Relaxed structures: Ca4InSb

In Ca4InSb, one Sb atom in 4 was replaced by P, Cd or Sn. All runs used one cell of 24 atoms, in which the atoms and the lattice relaxed.

Ca4InSb (P4/mmm), relaxed in PBEsol (our DFT code):
{"group": "P4/mmm", "cell": {"a": 5.285, "c": 7.444}, "sites": [["Ca", "4i", 0, 0.5, 0.2417], ["In", "1a", 0, 0, 0], ["Sb", "1d", 0.5, 0.5, 0.5]]}

Ca4InSb (P4/mmm), relaxed in r2SCAN-L (VASP):
{"group": "P4/mmm", "cell": {"a": 5.32, "c": 7.48}, "sites": [["Ca", "4i", 0, 0.5, 0.241], ["In", "1a", 0, 0, 0], ["Sb", "1d", 0.5, 0.5, 0.5]]}

Ca4InSb (P4/mmm), relaxed in r2SCAN+D3(BJ)-ATM (our DFT code):
{"group": "P4/mmm", "cell": {"a": 5.318, "c": 7.479}, "sites": [["Ca", "4i", 0, 0.5, 0.2406], ["In", "1a", 0, 0, 0], ["Sb", "1d", 0.5, 0.5, 0.5]]}

Ca4InSb (P4/mmm), relaxed in HSE06 (our DFT code):
{"group": "P4/mmm", "cell": {"a": 5.37, "c": 7.549}, "sites": [["Ca", "4i", 0, 0.5, 0.2404], ["In", "1a", 0, 0, 0], ["Sb", "1d", 0.5, 0.5, 0.5]]}

P substituting for Sb in Ca4InSb (P4/mmm), 1 in 4, relaxed in r2SCAN (our DFT code):
{"group": "I4/mmm", "cell": {"a": 10.612, "c": 14.854}, "sites": [["Ca", "16n", 0, 0.2423, 0.1256], ["Ca", "16n", 0, 0.2517, 0.3697], ["In", "8f", 0.25, 0.25, 0.25], ["P", "2a", 0, 0, 0], ["Sb", "2b", 0, 0, 0.5], ["Sb", "4c", 0, 0.5, 0]]}

P substituting for Sb in Ca4InSb (P4/mmm), 1 in 4, relaxed in PBEsol (our DFT code):
{"group": "I4/mmm", "cell": {"a": 10.486, "c": 14.699}, "sites": [["Ca", "16n", 0, 0.2416, 0.1245], ["Ca", "16n", 0, 0.2517, 0.3704], ["In", "8f", 0.25, 0.25, 0.25], ["P", "2a", 0, 0, 0], ["Sb", "2b", 0, 0, 0.5], ["Sb", "4c", 0, 0.5, 0]]}

P substituting for Sb in Ca4InSb (P4/mmm), 1 in 4, relaxed in r2SCAN-L (VASP):
{"group": "I4/mmm", "cell": {"a": 10.555, "c": 14.769}, "sites": [["Ca", "16n", 0, 0.242, 0.1252], ["Ca", "16n", 0, 0.2517, 0.37], ["In", "8f", 0.25, 0.25, 0.25], ["P", "2a", 0, 0, 0], ["Sb", "2b", 0, 0, 0.5], ["Sb", "4c", 0, 0.5, 0]]}

P substituting for Sb in Ca4InSb (P4/mmm), 1 in 4, relaxed in r2SCAN+D3(BJ)-ATM (our DFT code):
{"group": "I4/mmm", "cell": {"a": 10.554, "c": 14.763}, "sites": [["Ca", "16n", 0, 0.2422, 0.1254], ["Ca", "16n", 0, 0.2517, 0.3698], ["In", "8f", 0.25, 0.25, 0.25], ["P", "2a", 0, 0, 0], ["Sb", "2b", 0, 0, 0.5], ["Sb", "4c", 0, 0.5, 0]]}

P substituting for Sb in Ca4InSb (P4/mmm), 1 in 4, relaxed in HSE06 (our DFT code):
{"group": "I4/mmm", "cell": {"a": 10.66, "c": 14.9}, "sites": [["Ca", "16n", 0, 0.2425, 0.1258], ["Ca", "16n", 0, 0.2517, 0.3697], ["In", "8f", 0.25, 0.25, 0.25], ["P", "2a", 0, 0, 0], ["Sb", "2b", 0, 0, 0.5], ["Sb", "4c", 0, 0.5, 0]]}

Cd substituting for Sb in Ca4InSb (P4/mmm), 1 in 4, relaxed in r2SCAN (our DFT code):
{"group": "I4/mmm", "cell": {"a": 10.757, "c": 14.981}, "sites": [["Ca", "16n", 0, 0.2506, 0.3705], ["Ca", "16n", 0, 0.2509, 0.1273], ["Cd", "2a", 0, 0, 0], ["In", "8f", 0.25, 0.25, 0.25], ["Sb", "2b", 0, 0, 0.5], ["Sb", "4c", 0, 0.5, 0]]}

Cd substituting for Sb in Ca4InSb (P4/mmm), 1 in 4, relaxed in PBEsol (our DFT code):
{"group": "I4/mmm", "cell": {"a": 10.63, "c": 14.815}, "sites": [["Ca", "16n", 0, 0.2503, 0.1268], ["Ca", "16n", 0, 0.2508, 0.371], ["Cd", "2a", 0, 0, 0], ["In", "8f", 0.25, 0.25, 0.25], ["Sb", "2b", 0, 0, 0.5], ["Sb", "4c", 0, 0.5, 0]]}

Cd substituting for Sb in Ca4InSb (P4/mmm), 1 in 4, relaxed in r2SCAN-L (VASP):
{"group": "I4/mmm", "cell": {"a": 10.697, "c": 14.908}, "sites": [["Ca", "16n", 0, 0.2506, 0.1271], ["Ca", "16n", 0, 0.2507, 0.3707], ["Cd", "2a", 0, 0, 0], ["In", "8f", 0.25, 0.25, 0.25], ["Sb", "2b", 0, 0, 0.5], ["Sb", "4c", 0, 0.5, 0]]}

Cd substituting for Sb in Ca4InSb (P4/mmm), 1 in 4, relaxed in r2SCAN+D3(BJ)-ATM (our DFT code):
{"group": "I4/mmm", "cell": {"a": 10.698, "c": 14.887}, "sites": [["Ca", "16n", 0, 0.2506, 0.3706], ["Ca", "16n", 0, 0.2507, 0.1271], ["Cd", "2a", 0, 0, 0], ["In", "8f", 0.25, 0.25, 0.25], ["Sb", "2b", 0, 0, 0.5], ["Sb", "4c", 0, 0.5, 0]]}

Cd substituting for Sb in Ca4InSb (P4/mmm), 1 in 4, relaxed in HSE06 (our DFT code):
{"group": "I4/mmm", "cell": {"a": 10.827, "c": 15.031}, "sites": [["Ca", "16n", 0, 0.2499, 0.3706], ["Ca", "16n", 0, 0.2529, 0.1275], ["Cd", "2a", 0, 0, 0], ["In", "8f", 0.25, 0.25, 0.25], ["Sb", "2b", 0, 0, 0.5], ["Sb", "4c", 0, 0.5, 0]]}

Sn substituting for Sb in Ca4InSb (P4/mmm), 1 in 4, relaxed in r2SCAN (our DFT code):
{"group": "I4/mmm", "cell": {"a": 10.672, "c": 15.184}, "sites": [["Ca", "16n", 0, 0.2456, 0.3737], ["Ca", "16n", 0, 0.2516, 0.1296], ["In", "8f", 0.25, 0.25, 0.25], ["Sb", "2a", 0, 0, 0], ["Sb", "4c", 0, 0.5, 0], ["Sn", "2b", 0, 0, 0.5]]}

Sn substituting for Sb in Ca4InSb (P4/mmm), 1 in 4, relaxed in PBEsol (our DFT code):
{"group": "I4/mmm", "cell": {"a": 10.554, "c": 15.019}, "sites": [["Ca", "16n", 0, 0.2458, 0.3739], ["Ca", "16n", 0, 0.2515, 0.1291], ["In", "8f", 0.25, 0.25, 0.25], ["Sb", "2a", 0, 0, 0], ["Sb", "4c", 0, 0.5, 0], ["Sn", "2b", 0, 0, 0.5]]}

Sn substituting for Sb in Ca4InSb (P4/mmm), 1 in 4, relaxed in r2SCAN+D3(BJ)-ATM (our DFT code):
{"group": "I4/mmm", "cell": {"a": 10.613, "c": 15.102}, "sites": [["Ca", "16n", 0, 0.2456, 0.3737], ["Ca", "16n", 0, 0.2516, 0.1295], ["In", "8f", 0.25, 0.25, 0.25], ["Sb", "2a", 0, 0, 0], ["Sb", "4c", 0, 0.5, 0], ["Sn", "2b", 0, 0, 0.5]]}

Sn substituting for Sb in Ca4InSb (P4/mmm), 1 in 4, relaxed in HSE06 (our DFT code):
{"group": "I4/mmm", "cell": {"a": 10.716, "c": 15.255}, "sites": [["Ca", "16n", 0, 0.2455, 0.3738], ["Ca", "16n", 0, 0.2517, 0.1296], ["In", "8f", 0.25, 0.25, 0.25], ["Sb", "2a", 0, 0, 0], ["Sb", "4c", 0, 0.5, 0], ["Sn", "2b", 0, 0, 0.5]]}
